Crystal record: FeMn2Ni (P2/m)

FeMn2Ni was built from FeCo2Ni (P2/m; itself made from Fe by substitution) by replacing Co by Mn. The last PBEsol run on this cell left a stress of 8.4 GPa, so it isn't at rest in the electronic state that this run found. That state may be a false one, with values that are far off.

Method
VASP relaxed the cell in PBEsol, with PBE PAW potentials (Mn_pv, Fe, Ni), a 500 eV cutoff, Gaussian smearing of 0.1 eV. A copy was also relaxed with the machine-learned potential PET-OMat-S.

Computing times, on virtual CPUs of a shared server
Method | k-points | One run
PBEsol (VASP) | 10×15×10 | 14 min on 6 CPUs
PET-OMat-S | n/a | under 1 s on 1 CPU
One run is the wall time to compute the 4-atom cell from scratch, at fixed geometry with those k-points, plus any analysis of its bands, orbitals and charges, which differs between methods.

The formation energy's elemental references include antiferromagnetic fcc Mn. Bulk FeMn2Ni was computed with parallel spins. At its relaxed geometry under PBEsol, one antiparallel start ends about 55 meV per magnetic atom higher, and no other order was tried.

Structure
{"space_group": "P2/m (No. 10)", "abc_angstrom": [4.268, 2.47, 4.278], "angles": [90, 109.66, 90], "sites": [["Fe", "1f", 0, 0.5, 0.5], ["Mn", "1a", 0, 0, 0], ["Mn", "1e", 0.5, 0.5, 0], ["Ni", "1g", 0.5, 0, 0.5]]}

Stability
At 0 K, PET-OMat-S finds no imaginary vibration in a supercell of 64 atoms. In PBEsol it is unstable against its elements.

Properties
Property | Method and value
Formation energy (eV/atom) | PET-OMat-S gives 0.046
Volume per atom (Å³) | PET-OMat-S gives 11.11
Bulk modulus (GPa) | PET-OMat-S gives 105